Computed properties of BaTa4S6 (P4/mmm)

This crystal was modelled from BaTa4O6 (P4/mmm) by replacing O by S.

We optimised the atoms and lattice with plane-wave r2SCAN in VASP, keeping the symmetry. We then ran the hybrid HSE06 (VASP) on the result. For comparison we relaxed it with PBEsol (VASP) and the machine-learned potential SevenNet-0.

Computing times, on virtual CPUs of a shared AMD EPYC server
Method | k-points | One run
r2SCAN (VASP) | 7×7×3 | 5.4 min on 1 CPU
PBEsol (VASP) | 7×7×3 | 2.3 min on 1 CPU
LAK (VASP) | 7×7×3 | 7.2 min on 1 CPU
HSE06 (VASP) | 8×8×4 | 43 min on 16 CPUs
HSEsol (VASP) | 8×8×4 | 51 min on 16 CPUs
SevenNet-0 | n/a | under 1 s on 1 CPU
One run is the wall time to compute the 11-atom cell from scratch, at fixed geometry with those k-points, plus any analysis of its bands, orbitals and charges, which differs between methods. HSE06 (VASP) takes its exact exchange from every second k-point along each axis. HSEsol (VASP) takes its exact exchange from every second k-point along each axis.

A machine-learned potential finds that this structure, once disturbed, distorts and gains at least 9 meV per atom. The formation energy's elemental references include the S8 molecule. HSE06 tends to make a metal's bands too wide and its moments too large, so a GGA is often nearer to measurement. The density of states is a broadened average over interpolated bands, and can be 20% or more from the value at the Fermi level itself.

Tetragonal, P4/mmm (No. 123), with a = 4.825 Å, c = 9.408 Å
S 1b (0, 0, 1/2), 1c (1/2, 1/2, 0), 4i (0, 1/2, 0.242)
Ba 1a (0, 0, 0)
Ta 2e (0, 1/2, 1/2), 2h (1/2, 1/2, 0.290)

At 0 K, PBEsol finds no imaginary vibration at the zone centre, though SevenNet-0 finds a vibration that is very soft or unstable.

Property | r2SCAN | HSE06 | PBEsol | SevenNet-0
Formation energy (eV/atom) | −1.193 | n/a | −1.092 | −1.127
Volume per atom (Å³) | 19.91 | n/a | 19.22 | 19.86
Bulk modulus (GPa) | 109 | n/a | 115 | 98
Density of states within 0.4 eV of E_F (states/eV per atom) | 0.27 | 0.19 | 0.32 | n/a
Shear modulus (GPa) | 69 | n/a | 70 | 40
Debye temperature from elasticity (K) | 359 | n/a | 360 | 274
Highest phonon at Γ (cm⁻¹) | n/a | n/a | 378 | 308

It has no band gap in r2SCAN, and the states at the Fermi level are mainly Ta d. It has none in HSE06 or HSEsol either.